Relaxed structures: Mg2HgZn3S6

In Mg2HgZn3S6, one Zn atom in 9 (site 2 of 3) was replaced by Li or In. All runs used one cell of 36 atoms, in which the atoms and the lattice relaxed.

Mg2HgZn3S6 (P3m1), relaxed in PBEsol (VASP):
{"group": "P3m1", "cell": {"a": 3.907, "c": 19.336}, "sites": [["Hg", "1a", 0, 0, 0.3398], ["Mg", "1b", "1/3", "2/3", 0.8287], ["Mg", "1c", "2/3", "1/3", 0.0004], ["S", "1a", 0, 0, 0.4696], ["S", "1a", 0, 0, 0.7841], ["S", "1b", "1/3", "2/3", 0.2835], ["S", "1b", "1/3", "2/3", 0.9549], ["S", "1c", "2/3", "1/3", 0.1271], ["S", "1c", "2/3", "1/3", 0.627], ["Zn", "1a", 0, 0, 0.6642], ["Zn", "1b", "1/3", "2/3", 0.1642], ["Zn", "1c", "2/3", "1/3", 0.5065]]}

Li substituting for Zn (site 2 of 3) in Mg2HgZn3S6 (P3m1), 1 in 9, relaxed in PBEsol (VASP):
{"group": "P31m", "cell": {"a": 6.763, "c": 19.347}, "sites": [["Hg", "3c", 0, 0.329, 0.3395], ["Li", "1a", 0, 0, 0.1585], ["Mg", "1a", 0, 0, 0.8313], ["Mg", "2b", "1/3", "2/3", 0.829], ["Mg", "3c", 0, 0.6635, 0.0019], ["S", "1a", 0, 0, 0.2831], ["S", "1a", 0, 0, 0.9571], ["S", "2b", "1/3", "2/3", 0.2836], ["S", "2b", "1/3", "2/3", 0.9542], ["S", "3c", 0, 0.332, 0.7842], ["S", "3c", 0, 0.3338, 0.4695], ["S", "3c", 0, 0.6549, 0.1275], ["S", "3c", 0, 0.6664, 0.6271], ["Zn", "2b", "1/3", "2/3", 0.1602], ["Zn", "3c", 0, 0.3327, 0.665], ["Zn", "3c", 0, 0.667, 0.5073]]}

In substituting for Zn (site 2 of 3) in Mg2HgZn3S6 (P3m1), 1 in 9, relaxed in PBEsol (VASP):
{"group": "P31m", "cell": {"a": 6.823, "c": 19.494}, "sites": [["Hg", "3c", 0, 0.3424, 0.3434], ["In", "1a", 0, 0, 0.1646], ["Mg", "1a", 0, 0, 0.8285], ["Mg", "2b", "1/3", "2/3", 0.8251], ["Mg", "3c", 0, 0.6621, 0.9955], ["S", "1a", 0, 0, 0.2922], ["S", "1a", 0, 0, 0.9554], ["S", "2b", "1/3", "2/3", 0.2836], ["S", "2b", "1/3", "2/3", 0.9507], ["S", "3c", 0, 0.3315, 0.7839], ["S", "3c", 0, 0.3341, 0.473], ["S", "3c", 0, 0.6421, 0.122], ["S", "3c", 0, 0.6664, 0.6287], ["Zn", "2b", "1/3", "2/3", 0.166], ["Zn", "3c", 0, 0.3325, 0.6642], ["Zn", "3c", 0, 0.6668, 0.5087]]}
